Relaxed structures: ZnB2CSi

A uniaxial stress strained ZnB2CSi along [100]. Positive strain is tensile. Indices refer to the conventional cell of the ordered crystal (Pmn21). The atoms and the rest of the lattice relaxed, so that the only stress is the imposed one.

ZnB2CSi (Pmn21), unstable to distortion according to a learned potential, relaxed in PBEsol (VASP):
{"group": "Pmn2_1", "cell": {"a": 2.88, "b": 10.896, "c": 3.951}, "sites": [["B", "2a", 0, 0.0227, 0.5819], ["B", "2a", 0, 0.5991, 0.6337], ["C", "2a", 0, 0.9464, 0.9215], ["Si", "2a", 0, 0.5365, 0.1371], ["Zn", "2a", 0, 0.7823, 0.7258]]}

ZnB2CSi (Pmn21), -1.2% uniaxial strain along [100], relaxed in PBEsol (VASP):
{"group": "Pmn2_1", "cell": {"a": 2.845, "b": 10.93, "c": 3.958}, "sites": [["B", "2a", 0, 0.0226, 0.5794], ["B", "2a", 0, 0.5994, 0.6364], ["C", "2a", 0, 0.9463, 0.9187], ["Si", "2a", 0, 0.5376, 0.1398], ["Zn", "2a", 0, 0.7823, 0.7257]]}

ZnB2CSi (Pmn21), +1.2% uniaxial strain along [100], relaxed in PBEsol (VASP):
{"group": "Pmn2_1", "cell": {"a": 2.915, "b": 10.878, "c": 3.945}, "sites": [["B", "2a", 0, 0.0227, 0.5812], ["B", "2a", 0, 0.5987, 0.634], ["C", "2a", 0, 0.9466, 0.9212], ["Si", "2a", 0, 0.5354, 0.1374], ["Zn", "2a", 0, 0.7821, 0.7262]]}

ZnB2CSi (Pmn21), +2.4% uniaxial strain along [100], relaxed in PBEsol (VASP):
{"group": "Pmn2_1", "cell": {"a": 2.949, "b": 10.866, "c": 3.943}, "sites": [["B", "2a", 0, 0.0226, 0.5804], ["B", "2a", 0, 0.5986, 0.6346], ["C", "2a", 0, 0.947, 0.9206], ["Si", "2a", 0, 0.5345, 0.1379], ["Zn", "2a", 0, 0.7822, 0.7264]]}

ZnB2CSi (Pmn21), +2.4% uniaxial strain along [100], other dimensions held, relaxed in PBEsol (VASP):
{"group": "Pmn2_1", "cell": {"a": 2.949, "b": 10.902, "c": 3.952}, "sites": [["B", "2a", 0, 0.0222, 0.5729], ["B", "2a", 0, 0.5984, 0.6414], ["C", "2a", 0, 0.9474, 0.9132], ["Si", "2a", 0, 0.5345, 0.1447], ["Zn", "2a", 0, 0.7819, 0.7279]]}
